Crystal record: Ir3Pt4 (Imm2)

This crystal was derived from Ir3Co4 (Imm2; itself made from Co by substitution) by replacing Co by Pt.

Method
We optimised the atoms and lattice with plane-wave r2SCAN in our DFT code, keeping the symmetry. We then ran the hybrid HSE06 (our DFT code) on the result. For comparison we relaxed it with the machine-learned potential SevenNet-0.

Computing times, on virtual CPUs of a shared AMD EPYC server
Method | k-points | One run
r2SCAN (our DFT code) | 14×14×14 | 5.8 min on 2 CPUs
r2SCAN (VASP) | 14×14×14 | not given
HSE06 (our DFT code) | 11×11×11 | 1.8 min on 16 CPUs
SevenNet-0 | n/a | under 1 s on 1 CPU
One run is the wall time to compute the 7-atom cell from scratch, at fixed geometry with those k-points, plus any analysis of its bands, orbitals and charges, which differs between methods.

HSE06 tends to make a metal's bands too wide and its moments too large, so a GGA is often nearer to measurement. The density of states is a broadened average over interpolated bands, and can be 20% or more from the value at the Fermi level itself.

Properties
Property | Method and value
Formation energy (eV/atom) | r2SCAN gives 0.070, SevenNet-0 gives 0.052
Volume per atom (Å³) | r2SCAN gives 14.81, SevenNet-0 gives 15.27
Bulk modulus (GPa) | SevenNet-0 gives 267
Density of states at E_F (states/eV per atom) | r2SCAN gives 1.36, HSE06 gives 1.03

It has no band gap in r2SCAN, and the states at the Fermi level are mainly Ir d and Pt d. It has none in HSE06 either.

Stability
At 0 K, SevenNet-0 finds no imaginary vibration in a supercell of 56 atoms. In r2SCAN it is unstable against its elements.

Structure
{"space_group": "Imm2 (No. 44)", "abc_angstrom": [2.765, 3.876, 19.347], "angles": [90, 90, 90], "sites": [["Pt", "2a", 0, 0, 0.9972], ["Pt", "2a", 0, 0, 0.5715], ["Pt", "2a", 0, 0, 0.1451], ["Pt", "2a", 0, 0, 0.2865], ["Ir", "2a", 0, 0, 0.7159], ["Ir", "2a", 0, 0, 0.8581], ["Ir", "2a", 0, 0, 0.4258]]}